Computed properties of TaMo2Te6 (C2/m)

The starting structure is a calculated one from the Open Quantum Materials Database.

How was it computed?
The geometry is from r2SCAN+rVV10 (our DFT code, 500 eV cutoff) under symmetry constraints. Values from rVV10 (VASP) follow a separate relaxation.

Computing times, on virtual CPUs of a shared AMD EPYC server
Method | k-points | One run
r2SCAN+rVV10 (our DFT code) | 9×9×9 | 2.9 min on 2 CPUs
r2SCAN+rVV10 (VASP) | 9×9×9 | not given
rVV10 (VASP) | 9×9×9 | not given
MS-PBEl (VASP) | 9×9×9 | not given
r2SCAN (our DFT code) | 9×9×9 | 1.7 min on 2 CPUs
HSE06 (our DFT code) | 9×9×9 | 91 s on 16 CPUs
One run is the wall time to compute the 9-atom cell from scratch, at fixed geometry with those k-points, plus any analysis of its bands, orbitals and charges, which differs between methods.

The density of states is a broadened average over interpolated bands, and can be 20% or more from the value at the Fermi level itself.

What does the calculation predict?
Property | r2SCAN+rVV10 | rVV10
Formation energy (eV/atom) | −0.285 | −0.156
Volume per atom (Å³) | 26.41 | 27.27
Density of states at E_F (states/eV per atom) | 0.30 | 0.38

It has no band gap in r2SCAN+rVV10, and the states at the Fermi level are mainly Mo d and Te p. It has none in HSE06 either.

Where are the atoms?
The crystal is monoclinic (C2/m). Its primitive cell in JSON:
{"lattice_angstrom": [[0.0, -3.5696, 0.0], [-7.7607, 1.7848, 0.0111], [-3.3567, 1.7848, -8.5746]], "species": ["Mo", "Mo", "Te", "Te", "Te", "Te", "Te", "Te", "Ta"], "fractional": [[0.6358, 0.9839, 0.2877], [0.3642, 0.0161, 0.7123], [0.9888, 0.2808, 0.6969], [0.0112, 0.7192, 0.3031], [0.707, 0.7999, 0.6142], [0.293, 0.2001, 0.3858], [0.6467, 0.269, 0.0243], [0.3533, 0.731, 0.9757], [0.0, 0.0, 0.0]]}